Relaxed structures: HfSn4Se10

A uniaxial stress strained HfSn4Se10 along [1-100]. Positive strain is tensile. The atoms and the rest of the lattice relaxed, so that the only stress is the imposed one.

HfSn4Se10 (P-3m1), relaxed in HSE06+D3 (VASP):
{"group": "P-3m1", "cell": {"a": 3.797, "c": 31.743}, "sites": [["Hf", "1a", 0, 0, 0], ["Se", "2d", "1/3", "2/3", 0.0482], ["Se", "2d", "1/3", "2/3", 0.2492], ["Se", "2d", "1/3", "2/3", 0.4493], ["Se", "2d", "1/3", "2/3", 0.6494], ["Se", "2d", "1/3", "2/3", 0.8495], ["Sn", "2c", 0, 0, 0.1998], ["Sn", "2c", 0, 0, 0.4]]}

HfSn4Se10 (P-3m1), relaxed in rev-vdW-DF2 (VASP):
{"group": "P-3m1", "cell": {"a": 3.836, "c": 30.707}, "sites": [["Hf", "1a", 0, 0, 0], ["Se", "2d", "1/3", "2/3", 0.0501], ["Se", "2d", "1/3", "2/3", 0.2525], ["Se", "2d", "1/3", "2/3", 0.4523], ["Se", "2d", "1/3", "2/3", 0.6525], ["Se", "2d", "1/3", "2/3", 0.8523], ["Sn", "2c", 0, 0, 0.2], ["Sn", "2c", 0, 0, 0.3999]]}

HfSn4Se10 (P-3m1), -1.5% uniaxial strain along [1-100], relaxed in HSE06+D3 (VASP):
{"group": "C2/m", "cell": {"a": 6.478, "b": 3.811, "c": 31.884, "beta": 90.14}, "sites": [["Hf", "2a", 0, 0, 0], ["Se", "4i", 0.1654, 0.5, 0.8497], ["Se", "4i", 0.1659, 0.5, 0.0483], ["Se", "4i", 0.1662, 0.5, 0.6494], ["Se", "4i", 0.1671, 0.5, 0.4493], ["Se", "4i", 0.1681, 0.5, 0.2491], ["Sn", "4i", 0.0004, 0, 0.3999], ["Sn", "4i", 0.0014, 0, 0.1997]]}

HfSn4Se10 (P-3m1), -1.5% uniaxial strain along [1-100], relaxed in rev-vdW-DF2 (VASP):
{"group": "C2/m", "cell": {"a": 6.544, "b": 3.849, "c": 30.864, "beta": 90.27}, "sites": [["Hf", "2a", 0, 0, 0], ["Se", "4i", 0.1664, 0.5, 0.0501], ["Se", "4i", 0.1668, 0.5, 0.2522], ["Se", "4i", 0.1668, 0.5, 0.4523], ["Se", "4i", 0.1669, 0.5, 0.6525], ["Se", "4i", 0.167, 0.5, 0.8525], ["Sn", "4i", 0, 0, 0.6001], ["Sn", "4i", 0.0001, 0, 0.8002]]}

HfSn4Se10 (P-3m1), -1.5% uniaxial strain along [1-100], relaxed in r2SCAN+D3(BJ) (VASP):
{"group": "C2/m", "cell": {"a": 6.498, "b": 3.823, "c": 31.267, "beta": 90.23}, "sites": [["Hf", "2a", 0, 0, 0], ["Se", "4i", 0.1662, 0.5, 0.0491], ["Se", "4i", 0.1663, 0.5, 0.8515], ["Se", "4i", 0.1666, 0.5, 0.651], ["Se", "4i", 0.1672, 0.5, 0.4505], ["Se", "4i", 0.1676, 0.5, 0.25], ["Sn", "4i", 0.0003, 0, 0.3998], ["Sn", "4i", 0.0007, 0, 0.1992]]}

HfSn4Se10 (P-3m1), -3% uniaxial strain along [1-100], relaxed in HSE06+D3 (VASP):
{"group": "C2/m", "cell": {"a": 6.379, "b": 3.827, "c": 31.974, "beta": 90.46}, "sites": [["Hf", "2a", 0, 0, 0], ["Se", "4i", 0.1656, 0.5, 0.0485], ["Se", "4i", 0.1657, 0.5, 0.8498], ["Se", "4i", 0.1665, 0.5, 0.6496], ["Se", "4i", 0.1676, 0.5, 0.4494], ["Se", "4i", 0.1687, 0.5, 0.2491], ["Sn", "4i", 0.0005, 0, 0.3999], ["Sn", "4i", 0.0016, 0, 0.1997]]}

HfSn4Se10 (P-3m1), -3% uniaxial strain along [1-100], relaxed in rev-vdW-DF2 (VASP):
{"group": "C2/m", "cell": {"a": 6.444, "b": 3.865, "c": 30.996, "beta": 90.63}, "sites": [["Hf", "2a", 0, 0, 0], ["Se", "4i", 0.1662, 0.5, 0.0502], ["Se", "4i", 0.1671, 0.5, 0.252], ["Se", "4i", 0.1671, 0.5, 0.4522], ["Se", "4i", 0.1671, 0.5, 0.6525], ["Se", "4i", 0.1672, 0.5, 0.8526], ["Sn", "4i", 0, 0, 0.6002], ["Sn", "4i", 0.0001, 0, 0.8003]]}

HfSn4Se10 (P-3m1), -3% uniaxial strain along [1-100], relaxed in r2SCAN+D3(BJ) (VASP):
{"group": "C2/m", "cell": {"a": 6.399, "b": 3.839, "c": 31.374, "beta": 90.59}, "sites": [["Hf", "2a", 0, 0, 0], ["Se", "4i", 0.1662, 0.5, 0.0493], ["Se", "4i", 0.1669, 0.5, 0.8516], ["Se", "4i", 0.1671, 0.5, 0.651], ["Se", "4i", 0.1676, 0.5, 0.4506], ["Se", "4i", 0.168, 0.5, 0.25], ["Sn", "4i", 0.0003, 0, 0.3998], ["Sn", "4i", 0.0006, 0, 0.1992]]}

HfSn4Se10 (P-3m1), -4.5% uniaxial strain along [1-100], relaxed in HSE06+D3 (VASP):
{"group": "C2/m", "cell": {"a": 6.281, "b": 3.846, "c": 32.063, "beta": 91.2}, "sites": [["Hf", "2a", 0, 0, 0], ["Se", "4i", 0.1671, 0.5, 0.0486], ["Se", "4i", 0.1674, 0.5, 0.8505], ["Se", "4i", 0.1689, 0.5, 0.65], ["Se", "4i", 0.1692, 0.5, 0.4491], ["Se", "4i", 0.1709, 0.5, 0.2486], ["Sn", "4i", 0.0002, 0, 0.3995], ["Sn", "4i", 0.0018, 0, 0.199]]}

HfSn4Se10 (P-3m1), -4.5% uniaxial strain along [1-100], relaxed in rev-vdW-DF2 (VASP):
{"group": "C2/m", "cell": {"a": 6.345, "b": 3.884, "c": 31.114, "beta": 91.28}, "sites": [["Hf", "2a", 0, 0, 0], ["Se", "4i", 0.1667, 0.5, 0.8529], ["Se", "4i", 0.1671, 0.5, 0.0504], ["Se", "4i", 0.1672, 0.5, 0.6526], ["Se", "4i", 0.1692, 0.5, 0.4521], ["Se", "4i", 0.1698, 0.5, 0.2518], ["Sn", "4i", 0.001, 0, 0.3998], ["Sn", "4i", 0.0016, 0, 0.1995]]}

HfSn4Se10 (P-3m1), -4.5% uniaxial strain along [1-100], relaxed in r2SCAN+D3(BJ) (VASP):
{"group": "C2/m", "cell": {"a": 6.3, "b": 3.858, "c": 31.475, "beta": 91.22}, "sites": [["Hf", "2a", 0, 0, 0], ["Se", "4i", 0.1671, 0.5, 0.0494], ["Se", "4i", 0.1672, 0.5, 0.852], ["Se", "4i", 0.1683, 0.5, 0.6512], ["Se", "4i", 0.1691, 0.5, 0.4505], ["Se", "4i", 0.1703, 0.5, 0.2497], ["Sn", "4i", 0.0004, 0, 0.3996], ["Sn", "4i", 0.0016, 0, 0.1988]]}

HfSn4Se10 (P-3m1), -4.5% uniaxial strain along [1-100], other dimensions held, relaxed in HSE06+D3 (VASP):
{"group": "C2/m", "cell": {"a": 6.281, "b": 3.797, "c": 31.735, "beta": 90.0}, "sites": [["Hf", "2a", 0, 0, 0], ["Se", "4i", 0.1623, 0.5, 0.7508], ["Se", "4i", 0.163, 0.5, 0.9507], ["Se", "4i", 0.1641, 0.5, 0.5502], ["Se", "4i", 0.1652, 0.5, 0.3493], ["Se", "4i", 0.167, 0.5, 0.1487], ["Sn", "4i", 0.0005, 0, 0.3995], ["Sn", "4i", 0.0024, 0, 0.1989]]}

HfSn4Se10 (P-3m1), -4.5% uniaxial strain along [1-100], other dimensions held, relaxed in rev-vdW-DF2 (VASP):
{"group": "C2/m", "cell": {"a": 6.345, "b": 3.836, "c": 30.706, "beta": 90.0}, "sites": [["Hf", "2a", 0, 0, 0], ["Se", "4i", 0.1628, 0.5, 0.9488], ["Se", "4i", 0.1641, 0.5, 0.7474], ["Se", "4i", 0.1642, 0.5, 0.547], ["Se", "4i", 0.1643, 0.5, 0.3466], ["Se", "4i", 0.1643, 0.5, 0.1463], ["Sn", "4i", 0, 0, 0.3998], ["Sn", "4i", 0.0001, 0, 0.1994]]}

HfSn4Se10 (P-3m1), -4.5% uniaxial strain along [1-100], other dimensions held, relaxed in r2SCAN+D3(BJ) (VASP):
{"group": "C2/m", "cell": {"a": 6.3, "b": 3.809, "c": 31.139, "beta": 90.0}, "sites": [["Hf", "2a", 0, 0, 0], ["Se", "4i", 0.163, 0.5, 0.9499], ["Se", "4i", 0.1633, 0.5, 0.7497], ["Se", "4i", 0.1642, 0.5, 0.549], ["Se", "4i", 0.1649, 0.5, 0.3479], ["Se", "4i", 0.1659, 0.5, 0.1473], ["Sn", "4i", 0.0004, 0, 0.3995], ["Sn", "4i", 0.0013, 0, 0.1988]]}
